Relaxed structures from a DFT study of interstitial Ta in SnO2 (P42/mnm)

They can include metastable forms and reference structures, such as a clean host or a free molecule. Learned potentials proposed many of the starting structures, and made any amorphous part.

A periodic cell (O48Sn24Ta, charge +4, net moment 1 μB), relaxed in HSE06:
73
Lattice="9.5187 0 0 0 9.5187 0 0 0 9.6027" pbc="T T T"
Ta 2.841 0.07 0.002
Sn 9.323 0.064 0
O 1.448 1.527 0
O 6.29 1.558 0
O 3.322 3.284 0
O 8.134 3.252 0
Sn 9.481 4.741 0
Sn 4.788 4.766 0
O 1.365 6.22 0
O 6.155 6.324 0
O 3.362 7.788 0
O 7.775 8.232 0
Sn 5.694 9.234 -0.001
O 1.187 8.765 1.375
O 3.612 0.859 1.559
O 8.563 0.907 1.634
Sn 7.159 2.465 1.642
O 5.738 3.912 1.596
O 0.927 3.951 1.623
O 3.792 5.572 1.62
O 8.579 5.645 1.589
Sn 2.371 2.611 1.682
Sn 2.313 6.924 1.664
Sn 7.159 7.017 1.686
O 5.767 8.522 1.806
O 6.121 1.484 3.15
O 3.283 8.021 3.144
Sn 0.041 0.044 3.214
O 1.422 1.545 3.17
O 8.078 3.26 3.239
Sn 4.802 4.767 3.238
Sn 9.463 4.756 3.249
O 8.208 8.013 3.163
Sn 4.71 9.505 3.234
O 3.374 3.286 3.252
O 6.232 6.222 3.265
O 1.351 6.26 3.256
O 3.749 0.861 4.801
O 8.547 0.874 4.802
Sn 7.083 2.319 4.802
Sn 2.356 2.386 4.801
O 5.707 3.827 4.801
O 0.94 3.865 4.802
O 3.822 5.687 4.802
O 8.542 5.67 4.801
Sn 2.397 7.163 4.802
Sn 7.194 7.214 4.802
O 5.707 8.637 4.802
O 1.01 8.695 4.801
O 6.233 6.221 6.339
O 1.351 6.26 6.348
Sn 0.041 0.043 6.39
O 1.423 1.543 6.433
O 3.375 3.285 6.351
O 8.077 3.26 6.364
Sn 4.802 4.767 6.365
Sn 9.464 4.756 6.354
O 8.209 8.012 6.441
Sn 4.71 9.506 6.37
O 6.12 1.485 6.453
O 3.282 8.022 6.46
O 5.769 8.523 7.795
Sn 2.371 2.61 7.921
Sn 2.314 6.925 7.939
Sn 7.159 7.016 7.918
O 3.612 0.859 8.045
O 8.563 0.908 7.969
Sn 7.16 2.465 7.962
O 0.927 3.949 7.98
O 5.738 3.912 8.007
O 3.792 5.571 7.983
O 8.579 5.645 8.014
O 1.186 8.765 8.228

A periodic cell (O48Sn24Ta, charge +3), relaxed in HSE06:
73
Lattice="9.5187 0 0 0 9.5187 0 0 0 9.6027" pbc="T T T"
Sn 9.351 0.044 0
Ta 2.902 0.058 0.002
O 1.472 1.525 -0.001
O 6.366 1.544 0
O 3.318 3.289 0.001
O 8.134 3.267 0
Sn 9.46 4.747 0
Sn 4.784 4.769 0
O 1.332 6.2 0
O 6.145 6.33 0
O 3.279 7.732 0
O 7.859 8.179 0
O 1.168 8.746 1.417
O 3.54 0.874 1.634
O 8.591 0.913 1.632
Sn 7.167 2.449 1.639
O 5.734 3.901 1.594
O 0.918 3.951 1.623
O 3.783 5.574 1.62
O 8.563 5.64 1.602
Sn 2.351 2.6 1.683
Sn 2.286 6.921 1.662
Sn 7.173 7.05 1.673
O 5.868 8.583 1.838
O 3.302 8 3.14
Sn 0.048 0.036 3.214
O 6.116 1.501 3.159
O 1.389 1.57 3.194
O 8.073 3.258 3.239
Sn 4.804 4.77 3.232
Sn 9.458 4.753 3.249
O 8.235 7.995 3.184
Sn 4.72 9.5 3.23
O 3.359 3.303 3.251
O 6.236 6.224 3.252
O 1.354 6.25 3.267
O 3.755 0.861 4.801
O 8.54 0.863 4.802
Sn 7.083 2.316 4.801
Sn 2.359 2.389 4.801
O 5.708 3.834 4.801
O 0.936 3.874 4.802
O 3.833 5.688 4.802
O 8.529 5.654 4.801
Sn 2.412 7.166 4.802
Sn 7.191 7.209 4.802
O 5.712 8.633 4.802
O 1.032 8.699 4.801
O 1.354 6.251 6.337
Sn 0.048 0.036 6.389
O 6.115 1.502 6.444
O 1.391 1.568 6.408
O 3.36 3.302 6.352
O 8.073 3.258 6.364
Sn 4.805 4.769 6.372
Sn 9.457 4.753 6.355
O 6.237 6.223 6.352
O 8.238 7.992 6.419
Sn 4.719 9.501 6.373
O 3.302 8.001 6.464
O 5.872 8.587 7.762
Sn 2.351 2.599 7.92
Sn 2.287 6.922 7.942
Sn 7.174 7.051 7.93
O 3.542 0.876 7.971
O 8.591 0.913 7.97
Sn 7.167 2.449 7.964
O 5.734 3.9 8.01
O 0.918 3.95 7.979
O 3.784 5.575 7.983
O 8.563 5.639 8.002
O 1.169 8.747 8.187
Sn 5.557 9.273 9.601

A periodic cell (O48Sn24Ta, charge +2, net moment 1 μB), relaxed in HSE06:
73
Lattice="9.5187 0 0 0 9.5187 0 0 0 9.6027" pbc="T T T"
Sn 9.348 0.045 0.001
O 1.458 1.532 0.001
O 6.361 1.543 0
O 3.328 3.289 0
O 8.131 3.263 0.001
Sn 9.459 4.744 0.001
Sn 4.785 4.772 0.001
O 1.327 6.2 0
O 6.138 6.333 0.001
O 3.284 7.716 0.002
O 7.869 8.168 0.001
Sn 5.535 9.273 0.001
O 1.177 8.747 1.413
O 3.539 0.877 1.637
O 8.583 0.917 1.64
Sn 7.165 2.446 1.641
O 5.739 3.901 1.593
O 0.92 3.95 1.62
O 3.777 5.569 1.624
O 8.56 5.632 1.602
Sn 2.355 2.597 1.679
Sn 2.283 6.924 1.663
Sn 7.175 7.053 1.669
O 5.879 8.594 1.841
O 3.311 7.998 3.138
Sn 0.052 0.034 3.212
O 6.109 1.506 3.16
O 1.388 1.574 3.192
O 8.076 3.26 3.242
Sn 4.806 4.77 3.231
Sn 9.46 4.751 3.249
O 8.241 7.989 3.182
Sn 4.716 9.505 3.228
O 3.366 3.302 3.252
O 1.349 6.249 3.273
O 6.232 6.227 3.251
O 3.748 0.864 4.804
O 8.541 0.859 4.803
Sn 7.085 2.312 4.802
Sn 2.357 2.39 4.802
O 5.715 3.836 4.801
O 0.941 3.875 4.801
O 3.83 5.684 4.803
O 8.523 5.654 4.802
Sn 2.417 7.168 4.802
Sn 7.193 7.214 4.801
O 5.715 8.637 4.798
O 1.042 8.699 4.801
O 1.349 6.249 6.331
Sn 0.053 0.033 6.393
O 6.11 1.505 6.443
O 1.386 1.576 6.411
O 3.365 3.304 6.351
O 8.076 3.26 6.362
Sn 4.806 4.771 6.373
Sn 9.458 4.753 6.354
O 6.232 6.228 6.352
O 8.242 7.989 6.422
Sn 4.718 9.502 6.372
O 3.313 7.995 6.465
O 5.878 8.594 7.761
Sn 2.353 2.601 7.924
Sn 2.283 6.924 7.941
Sn 7.174 7.053 7.935
O 3.533 0.879 7.964
O 8.584 0.917 7.966
Sn 7.166 2.446 7.962
O 5.739 3.901 8.009
O 0.919 3.953 7.981
O 3.778 5.571 7.983
O 8.559 5.632 8.004
O 1.178 8.746 8.182
Ta 2.895 0.053 9.598

A periodic cell (O48Sn24Ta, charge +5), relaxed in DD-RSH-CAM:
73
Lattice="9.5187 0 0 0 9.5187 0 0 0 9.6027" pbc="T T T"
Sn 9.269 0.089 0
O 6.303 1.545 0
O 1.381 1.569 0.001
O 3.286 3.311 0
O 8.089 3.305 0
Sn 4.79 4.772 0
Sn 9.493 4.769 0
O 1.442 6.226 0
O 6.197 6.301 0
O 3.426 7.895 0
O 7.744 8.255 0.001
Sn 5.823 9.22 0.001
O 1.158 8.784 1.349
O 3.658 0.812 1.448
O 8.552 0.934 1.642
Sn 7.154 2.498 1.648
O 0.9 3.944 1.621
O 5.7 3.897 1.598
O 3.832 5.613 1.614
O 8.617 5.686 1.588
Sn 2.364 2.633 1.681
Sn 2.354 6.953 1.664
Sn 7.152 6.997 1.698
O 5.706 8.504 1.764
O 6.134 1.477 3.145
Sn 0.016 0.069 3.221
O 1.459 1.524 3.153
O 3.354 3.304 3.246
O 8.052 3.304 3.242
Sn 4.791 4.778 3.242
Sn 9.475 4.773 3.25
O 1.387 6.258 3.243
O 3.27 8.058 3.151
O 8.159 8.051 3.155
Sn 4.717 9.512 3.238
O 6.239 6.217 3.271
O 3.775 0.892 4.802
O 8.562 0.927 4.801
Sn 7.072 2.346 4.802
Sn 2.358 2.391 4.801
O 5.676 3.826 4.802
O 0.925 3.855 4.802
O 3.827 5.707 4.801
O 8.58 5.713 4.802
Sn 2.384 7.176 4.802
Sn 7.194 7.217 4.802
O 5.691 8.628 4.802
O 0.966 8.691 4.802
O 6.239 6.217 6.333
Sn 0.016 0.069 6.381
O 1.459 1.525 6.45
O 3.354 3.304 6.357
O 8.052 3.303 6.362
Sn 4.791 4.777 6.361
Sn 9.475 4.772 6.354
O 1.387 6.258 6.36
O 8.159 8.052 6.448
Sn 4.718 9.512 6.366
O 6.134 1.477 6.458
O 3.27 8.058 6.452
O 5.705 8.504 7.84
Sn 2.364 2.633 7.922
Sn 2.354 6.952 7.939
Sn 7.152 6.997 7.906
O 8.553 0.934 7.962
Sn 7.154 2.498 7.955
O 0.9 3.944 7.983
O 5.7 3.897 8.006
O 3.832 5.613 7.989
O 8.617 5.685 8.015
O 3.655 0.813 8.151
O 1.159 8.783 8.256
Ta 2.683 0.092 9.601

A periodic cell (O48Sn24Ta, charge +4, net moment 1 μB), relaxed in DD-RSH-CAM:
73
Lattice="9.5187 0 0 0 9.5187 0 0 0 9.6027" pbc="T T T"
Ta 2.849 0.077 0.001
Sn 9.33 0.051 0
O 1.454 1.517 0
O 6.362 1.541 0
O 3.289 3.3 0
O 8.103 3.297 0
Sn 4.784 4.758 0
Sn 9.48 4.752 0
O 1.394 6.186 0
O 6.186 6.295 0
O 3.332 7.785 0
O 7.762 8.239 0
Sn 5.733 9.235 0
O 1.179 8.756 1.374
O 3.594 0.866 1.568
O 8.587 0.919 1.632
Sn 7.169 2.472 1.644
O 0.895 3.927 1.624
O 5.71 3.884 1.598
O 3.816 5.594 1.616
O 8.598 5.664 1.597
Sn 2.353 2.608 1.686
Sn 2.321 6.931 1.659
Sn 7.157 7.011 1.691
O 5.77 8.52 1.808
Sn 0.029 0.051 3.22
O 1.426 1.539 3.181
O 6.139 1.473 3.15
O 3.344 3.308 3.25
O 8.056 3.282 3.242
Sn 4.793 4.767 3.237
O 3.284 8.024 3.151
O 8.184 8.025 3.168
Sn 4.718 9.499 3.238
Sn 9.47 4.756 3.251
O 1.379 6.24 3.251
O 6.244 6.204 3.265
O 3.777 0.88 4.802
O 8.556 0.897 4.802
Sn 7.077 2.326 4.802
Sn 2.357 2.389 4.801
O 5.684 3.817 4.801
O 0.924 3.856 4.802
O 3.835 5.693 4.802
O 8.565 5.686 4.801
Sn 2.397 7.161 4.802
Sn 7.192 7.202 4.802
O 5.696 8.62 4.802
O 0.985 8.677 4.801
O 6.244 6.204 6.338
Sn 0.03 0.051 6.383
O 1.427 1.538 6.421
O 3.345 3.307 6.353
O 8.056 3.282 6.362
Sn 4.793 4.766 6.366
Sn 9.47 4.756 6.352
O 1.379 6.24 6.352
O 8.185 8.025 6.435
Sn 4.718 9.499 6.366
O 6.139 1.474 6.453
O 3.283 8.024 6.452
O 5.77 8.519 7.794
Sn 2.354 2.607 7.917
Sn 2.321 6.931 7.943
Sn 7.157 7.01 7.912
O 3.594 0.867 8.036
O 8.587 0.919 7.971
Sn 7.169 2.472 7.96
O 0.895 3.927 7.979
O 5.71 3.884 8.006
O 3.816 5.594 7.987
O 8.598 5.663 8.006
O 1.179 8.755 8.229

A periodic cell (O48Sn24Ta, charge +3), relaxed in DD-RSH-CAM:
73
Lattice="9.5187 0 0 0 9.5187 0 0 0 9.6027" pbc="T T T"
Sn 9.348 0.03 0
Ta 2.912 0.069 0.001
O 1.48 1.517 -0.001
O 6.424 1.527 0
O 3.297 3.299 0.001
O 8.112 3.303 0
Sn 4.784 4.761 0
Sn 9.463 4.758 0
O 1.363 6.173 0
O 6.171 6.302 0
O 3.256 7.746 0
O 7.848 8.175 0
O 1.154 8.737 1.418
O 3.524 0.879 1.642
O 8.608 0.923 1.631
Sn 7.179 2.457 1.639
O 0.894 3.933 1.626
O 5.714 3.877 1.596
O 3.804 5.592 1.617
O 8.583 5.656 1.608
Sn 2.34 2.6 1.688
Sn 2.295 6.928 1.659
Sn 7.171 7.046 1.676
O 5.854 8.574 1.828
O 3.299 8.005 3.146
Sn 0.04 0.039 3.216
O 6.136 1.489 3.156
O 1.395 1.562 3.203
O 8.059 3.276 3.241
Sn 4.8 4.769 3.23
O 8.208 8.01 3.187
Sn 4.725 9.496 3.231
O 3.339 3.319 3.251
Sn 9.464 4.755 3.251
O 1.377 6.236 3.263
O 6.244 6.212 3.252
O 3.779 0.875 4.801
O 8.552 0.882 4.802
Sn 7.082 2.321 4.802
Sn 2.358 2.392 4.801
O 5.693 3.825 4.801
O 0.924 3.867 4.802
O 3.843 5.692 4.802
O 8.549 5.671 4.801
Sn 2.411 7.163 4.802
Sn 7.187 7.199 4.802
O 5.698 8.621 4.801
O 1.009 8.681 4.801
O 1.377 6.236 6.341
Sn 0.04 0.039 6.387
O 6.135 1.489 6.447
O 1.397 1.561 6.4
O 3.34 3.318 6.352
O 8.059 3.275 6.362
Sn 4.8 4.769 6.373
Sn 9.464 4.755 6.352
O 6.245 6.211 6.352
O 8.21 8.008 6.416
Sn 4.725 9.497 6.372
O 3.299 8.006 6.458
O 5.857 8.575 7.773
Sn 2.34 2.6 7.915
Sn 2.295 6.927 7.944
Sn 7.171 7.046 7.928
O 3.526 0.88 7.963
O 8.608 0.922 7.972
Sn 7.18 2.457 7.964
O 0.894 3.933 7.977
O 5.714 3.877 8.008
O 3.805 5.592 7.986
O 8.583 5.655 7.995
O 1.155 8.737 8.187
Sn 5.566 9.29 9.601

A periodic cell (O48Sn24Ta, charge +2, net moment 1 μB), relaxed in DD-RSH-CAM:
73
Lattice="9.5187 0 0 0 9.5187 0 0 0 9.6027" pbc="T T T"
Sn 9.343 0.039 0.001
O 1.472 1.522 0.001
O 6.413 1.524 0
O 3.304 3.297 0
O 8.109 3.3 0.001
Sn 4.784 4.763 0.001
Sn 9.462 4.753 0.001
O 1.359 6.175 0
O 6.168 6.302 0.001
O 3.266 7.736 0.001
O 7.863 8.165 0.001
Sn 5.55 9.291 0
O 1.163 8.736 1.411
O 3.524 0.879 1.638
O 8.602 0.926 1.638
Sn 7.176 2.453 1.639
O 0.896 3.931 1.622
O 5.717 3.877 1.594
O 3.802 5.586 1.622
O 8.582 5.654 1.606
Sn 2.346 2.598 1.686
Sn 2.298 6.926 1.659
Sn 7.171 7.049 1.673
O 5.858 8.578 1.826
O 3.301 8.005 3.146
Sn 0.043 0.041 3.217
O 6.132 1.492 3.159
O 1.397 1.565 3.201
O 8.062 3.277 3.24
Sn 4.802 4.768 3.231
O 6.242 6.214 3.249
O 8.214 8.007 3.186
Sn 4.722 9.503 3.227
O 3.344 3.318 3.25
Sn 9.463 4.755 3.25
O 1.372 6.235 3.263
O 3.771 0.877 4.804
O 8.55 0.88 4.803
Sn 7.085 2.324 4.802
Sn 2.36 2.395 4.802
O 5.696 3.826 4.801
O 0.927 3.868 4.801
O 3.842 5.69 4.803
O 8.546 5.671 4.802
Sn 2.412 7.16 4.802
Sn 7.188 7.2 4.801
O 5.702 8.625 4.798
O 1.018 8.681 4.801
O 1.372 6.236 6.341
Sn 0.044 0.039 6.388
O 6.133 1.491 6.444
O 1.395 1.567 6.402
O 3.343 3.319 6.353
O 8.062 3.277 6.364
Sn 4.802 4.768 6.372
Sn 9.462 4.756 6.353
O 6.242 6.214 6.354
O 8.215 8.008 6.418
Sn 4.724 9.5 6.373
O 3.303 8.004 6.457
O 5.856 8.578 7.777
Sn 2.343 2.602 7.917
Sn 2.298 6.926 7.944
Sn 7.17 7.049 7.931
O 3.517 0.88 7.964
O 8.602 0.926 7.968
Sn 7.176 2.453 7.964
O 0.895 3.934 7.979
O 5.717 3.878 8.007
O 3.802 5.587 7.985
O 8.58 5.654 8.001
O 1.162 8.734 8.183
Ta 2.903 0.06 9.599

A periodic cell (O48Sn24Ta, charge +5), relaxed in r2SCAN:
73
Lattice="9.5187 0 0 0 9.5187 0 0 0 9.6027" pbc="T T T"
Sn 9.27 0.091 0.001
O 1.371 1.575 0.001
O 6.242 1.576 0
O 3.312 3.304 0
O 8.1 3.293 0
Sn 4.789 4.779 0
Sn 9.497 4.759 0
O 1.423 6.236 0
O 6.179 6.306 0
O 3.458 7.887 0
O 7.749 8.247 0.001
Sn 5.801 9.222 0.001
O 1.163 8.779 1.364
O 3.684 0.829 1.456
O 8.534 0.931 1.645
Sn 7.155 2.497 1.648
O 0.909 3.943 1.623
O 5.712 3.908 1.599
O 3.82 5.614 1.617
O 8.619 5.686 1.584
Sn 2.382 2.636 1.683
Sn 2.338 6.953 1.67
Sn 7.146 6.994 1.694
O 5.684 8.48 1.772
O 1.467 1.511 3.14
O 6.126 1.476 3.137
O 3.262 8.073 3.143
O 8.173 8.05 3.143
Sn 4.71 0.005 3.232
Sn 0.029 0.056 3.215
O 8.062 3.298 3.248
Sn 4.795 4.782 3.244
O 3.378 3.297 3.256
Sn 9.469 4.771 3.251
O 6.234 6.219 3.281
O 1.363 6.263 3.254
O 3.756 0.894 4.802
O 8.56 0.914 4.802
Sn 7.075 2.33 4.802
Sn 2.349 2.389 4.801
O 5.688 3.819 4.801
O 0.933 3.851 4.801
O 3.818 5.714 4.802
O 8.565 5.72 4.802
Sn 2.389 7.179 4.802
Sn 7.197 7.237 4.802
O 5.695 8.636 4.801
O 0.987 8.688 4.802
O 3.379 3.297 6.346
O 6.234 6.219 6.323
O 1.363 6.263 6.349
Sn 4.711 0.004 6.371
Sn 0.029 0.056 6.388
O 8.063 3.297 6.355
Sn 4.795 4.781 6.36
Sn 9.469 4.771 6.352
O 1.466 1.511 6.463
O 6.127 1.476 6.466
O 3.262 8.073 6.46
O 8.172 8.051 6.46
O 5.685 8.48 7.832
Sn 2.382 2.636 7.92
Sn 2.338 6.952 7.933
Sn 7.147 6.994 7.909
O 8.535 0.931 7.96
Sn 7.156 2.497 7.956
O 0.909 3.942 7.981
O 5.712 3.907 8.004
O 3.821 5.613 7.986
O 8.619 5.686 8.019
O 3.682 0.831 8.143
O 1.164 8.778 8.24
Ta 2.701 0.093 9.601
